Orthorhombic AuIn2Sn2 from first principles

The starting structure is that of In (Im-3m), with 1/5 of the In replaced by Au and 2/5 of the In replaced by Sn in one ordered arrangement.

How was it computed?
VASP relaxed the cell in PBEsol, with PBE PAW potentials (In_d, Sn_d, Au), a 450 eV cutoff, Gaussian smearing of 0.1 eV.

Computing times, on virtual CPUs of a shared server
Method | k-points | Work | Runs | Total CPU time
PBEsol (VASP) | 7×7×1 or 11×11×11 | 4 cells of 5 to 20 atoms, relaxed, some with phonons and elastic constants | 84 | 41 h
r2SCAN (VASP) | 7×7×1 or 11×11×11 | 2 cells of 5 to 20 atoms, fixed geometry | 9 | 2.7 h
This crystal was computed as one of a series. A total includes any relaxation, mostly from another method's geometry, and further runs for band edges, spin states, other properties or references, whose cells and meshes can differ.

PBEsol: This metal's shear constants change too much with the k-mesh or smearing to give. The density of states is a broadened average over interpolated bands, and can be 20% or more from the value at the Fermi level itself.

Where are the atoms?
The crystal is orthorhombic (Fmm2). Its primitive cell in POSCAR format:
AuIn2Sn2
1.0
2.3206 2.3713 0
-2.3206 2.3713 0
2.3206 0 10.8694
In Sn Au
2 2 1
Direct
0.9845 0.0155 0.0309
0.5941 0.4059 0.8118
0.2035 0.7965 0.5929
0.816 0.184 0.368
0.4018 0.5982 0.1964

What is known of its stability?
The machine-learned potential PET-OMAD-S relaxes the crystal into a higher symmetry, or very nearly so.

What does the calculation predict?
Formation energy (eV/atom): PBEsol gives −0.054
Volume per atom (Å³): PBEsol gives 23.93
Bulk modulus (GPa): PBEsol gives 56
Density of states at E_F (states/eV per atom): PBEsol gives 0.45
Highest phonon at Γ (cm⁻¹): PBEsol gives 118

It has no band gap in PBEsol.